Relaxed structures: BiAlO3

In BiAlO3, every Al atom was replaced by Sc or In. Each began in the structure of BiAlO3, and the atoms and the lattice relaxed within its symmetry.

BiAlO3 (Pcca), relaxed in HSE06 (VASP):
{"group": "Pcca", "cell": {"a": 5.339, "b": 5.035, "c": 9.944}, "sites": [["Al", "4e", 0.25, 0.5, 0.1472], ["Bi", "4d", 0.25, 0, 0.3925], ["O", "4c", 0, 0.3835, 0.75], ["O", "8f", 0.1096, 0.2354, 0.0559]]}

BiAlO3 (Pcca), relaxed in MS1 (VASP):
{"group": "Pcca", "cell": {"a": 5.359, "b": 5.063, "c": 9.965}, "sites": [["Al", "4e", 0.25, 0.5, 0.1478], ["Bi", "4d", 0.25, 0, 0.3916], ["O", "4c", 0, 0.3812, 0.75], ["O", "8f", 0.109, 0.2367, 0.0572]]}

BiScO3 (Pcca), unstable to distortion according to a learned potential, relaxed in HSE06 (VASP):
{"group": "Pcca", "cell": {"a": 5.479, "b": 5.459, "c": 10.275}, "sites": [["Bi", "4d", 0.25, 0, 0.3938], ["O", "4c", 0, 0.3665, 0.75], ["O", "8f", 0.0709, 0.2263, 0.0374], ["Sc", "4e", 0.25, 0.5, 0.1303]]}

BiScO3 (Pcca), unstable to distortion according to a learned potential, relaxed in PBEsol (VASP):
{"group": "Pcca", "cell": {"a": 5.407, "b": 5.439, "c": 10.067}, "sites": [["Bi", "4d", 0.25, 0, 0.3861], ["O", "4c", 0, 0.3602, 0.75], ["O", "8f", 0.0579, 0.2324, 0.0334], ["Sc", "4e", 0.25, 0.5, 0.1249]]}

BiScO3 (Pcca), unstable to distortion according to a learned potential, relaxed in r2SCAN (VASP):
{"group": "Pcca", "cell": {"a": 5.446, "b": 5.472, "c": 10.151}, "sites": [["Bi", "4d", 0.25, 0, 0.3886], ["O", "4c", 0, 0.3648, 0.75], ["O", "8f", 0.0611, 0.2299, 0.0339], ["Sc", "4e", 0.25, 0.5, 0.1258]]}

BiScO3 (Pcca), unstable to distortion according to a learned potential, relaxed in MS1 (VASP):
{"group": "Pcca", "cell": {"a": 5.447, "b": 5.477, "c": 10.24}, "sites": [["Bi", "4d", 0.25, 0, 0.3885], ["O", "4c", 0, 0.3608, 0.75], ["O", "8f", 0.0552, 0.2328, 0.0318], ["Sc", "4e", 0.25, 0.5, 0.1244]]}

BiInO3 (Pcca), unstable to distortion according to a learned potential, relaxed in HSE06 (VASP):
{"group": "Pcca", "cell": {"a": 5.545, "b": 5.44, "c": 10.509}, "sites": [["Bi", "4d", 0.25, 0, 0.394], ["In", "4e", 0.25, 0.5, 0.1317], ["O", "4c", 0, 0.3329, 0.75], ["O", "8f", 0.0677, 0.2257, 0.0365]]}

BiInO3 (Pcca), unstable to distortion according to a learned potential, relaxed in PBEsol (VASP):
{"group": "Pcca", "cell": {"a": 5.476, "b": 5.447, "c": 10.331}, "sites": [["Bi", "4d", 0.25, 0, 0.3861], ["In", "4e", 0.25, 0.5, 0.1255], ["O", "4c", 0, 0.3269, 0.75], ["O", "8f", 0.0521, 0.2316, 0.0314]]}

BiInO3 (Pcca), unstable to distortion according to a learned potential, relaxed in r2SCAN (VASP):
{"group": "Pcca", "cell": {"a": 5.508, "b": 5.466, "c": 10.383}, "sites": [["Bi", "4d", 0.25, 0, 0.3884], ["In", "4e", 0.25, 0.5, 0.1268], ["O", "4c", 0, 0.3327, 0.75], ["O", "8f", 0.0576, 0.2291, 0.0328]]}

BiInO3 (Pcca), unstable to distortion according to a learned potential, relaxed in MS1 (VASP):
{"group": "Pcca", "cell": {"a": 5.555, "b": 5.478, "c": 10.48}, "sites": [["Bi", "4d", 0.25, 0, 0.3908], ["In", "4e", 0.25, 0.5, 0.1298], ["O", "4c", 0, 0.3276, 0.75], ["O", "8f", 0.0607, 0.2288, 0.0347]]}
